Relaxed structures: SrWO4

A uniaxial stress strained SrWO4 along [110]. Positive strain is tensile. The atoms and the rest of the lattice relaxed, so that the only stress is the imposed one.

SrWO4 (I41/a), -1.6% uniaxial strain along [110], relaxed in r2SCAN:
{"group": "C2/c", "cell": {"a": 7.557, "b": 11.987, "c": 5.374, "beta": 134.07}, "sites": [["O", "8f", 0.1418, 0.2928, 0.1548], ["O", "8f", 0.235, 0.4576, 0.6263], ["Sr", "4e", 0, 0.1251, 0.75], ["W", "4e", 0, 0.3764, 0.25]]}

SrWO4 (I41/a), -1.6% uniaxial strain along [110], relaxed in PBEsol:
{"group": "C2/c", "cell": {"a": 7.521, "b": 11.885, "c": 5.344, "beta": 134.0}, "sites": [["O", "8f", 0.1438, 0.2922, 0.1564], ["O", "8f", 0.2356, 0.4588, 0.6301], ["Sr", "4e", 0, 0.1253, 0.75], ["W", "4e", 0, 0.3771, 0.25]]}

SrWO4 (I41/a), -0.8% uniaxial strain along [110], relaxed in r2SCAN:
{"group": "C2/c", "cell": {"a": 7.619, "b": 11.96, "c": 5.403, "beta": 134.55}, "sites": [["O", "8f", 0.1415, 0.2926, 0.1555], ["O", "8f", 0.235, 0.4576, 0.6262], ["Sr", "4e", 0, 0.125, 0.75], ["W", "4e", 0, 0.3756, 0.25]]}

SrWO4 (I41/a), -0.8% uniaxial strain along [110], relaxed in PBEsol:
{"group": "C2/c", "cell": {"a": 7.582, "b": 11.861, "c": 5.375, "beta": 134.51}, "sites": [["O", "8f", 0.1437, 0.2918, 0.1572], ["O", "8f", 0.2357, 0.4586, 0.6296], ["Sr", "4e", 0, 0.1251, 0.75], ["W", "4e", 0, 0.376, 0.25]]}

SrWO4 (I41/a), +0.8% uniaxial strain along [110], relaxed in r2SCAN:
{"group": "C2/c", "cell": {"a": 7.663, "b": 11.905, "c": 5.434, "beta": 134.57}, "sites": [["O", "8f", 0.1409, 0.2077, 0.1559], ["O", "8f", 0.2341, 0.0422, 0.6246], ["Sr", "4e", 0, 0.3749, 0.75], ["W", "4e", 0, 0.1244, 0.25]]}

SrWO4 (I41/a), +0.8% uniaxial strain along [110], relaxed in PBEsol:
{"group": "C2/c", "cell": {"a": 7.623, "b": 11.809, "c": 5.405, "beta": 134.54}, "sites": [["O", "8f", 0.1432, 0.2084, 0.1576], ["O", "8f", 0.2348, 0.0411, 0.628], ["Sr", "4e", 0, 0.3748, 0.75], ["W", "4e", 0, 0.1241, 0.25]]}

SrWO4 (I41/a), +1.6% uniaxial strain along [110], relaxed in r2SCAN:
{"group": "C2/c", "cell": {"a": 7.645, "b": 11.877, "c": 5.438, "beta": 134.15}, "sites": [["O", "8f", 0.1408, 0.2077, 0.1558], ["O", "8f", 0.2331, 0.0419, 0.6228], ["Sr", "4e", 0, 0.3748, 0.75], ["W", "4e", 0, 0.1238, 0.25]]}

SrWO4 (I41/a), +1.6% uniaxial strain along [110], relaxed in PBEsol:
{"group": "C2/c", "cell": {"a": 7.604, "b": 11.782, "c": 5.406, "beta": 134.09}, "sites": [["O", "8f", 0.1429, 0.2083, 0.1573], ["O", "8f", 0.2338, 0.0408, 0.6267], ["Sr", "4e", 0, 0.3746, 0.75], ["W", "4e", 0, 0.1232, 0.25]]}

SrWO4 (I41/a), +1.6% uniaxial strain along [110], relaxed in r2SCAN+D3(BJ):
{"group": "C2/c", "cell": {"a": 7.614, "b": 11.81, "c": 5.414, "beta": 134.1}, "sites": [["O", "8f", 0.1424, 0.2081, 0.1575], ["O", "8f", 0.2331, 0.0414, 0.6251], ["Sr", "4e", 0, 0.3748, 0.75], ["W", "4e", 0, 0.1235, 0.25]]}

SrWO4 (I41/a), +1.6% uniaxial strain along [110], other dimensions held, relaxed in r2SCAN:
{"group": "C2/c", "cell": {"a": 7.681, "b": 11.932, "c": 5.475, "beta": 134.55}, "sites": [["O", "8f", 0.1401, 0.2075, 0.1554], ["O", "8f", 0.2338, 0.0424, 0.6217], ["Sr", "4e", 0, 0.3749, 0.75], ["W", "4e", 0, 0.1244, 0.25]]}

SrWO4 (I41/a), +1.6% uniaxial strain along [110], other dimensions held, relaxed in PBEsol:
{"group": "C2/c", "cell": {"a": 7.644, "b": 11.835, "c": 5.449, "beta": 134.55}, "sites": [["O", "8f", 0.1423, 0.2083, 0.1571], ["O", "8f", 0.2345, 0.0415, 0.625], ["Sr", "4e", 0, 0.3748, 0.75], ["W", "4e", 0, 0.1242, 0.25]]}
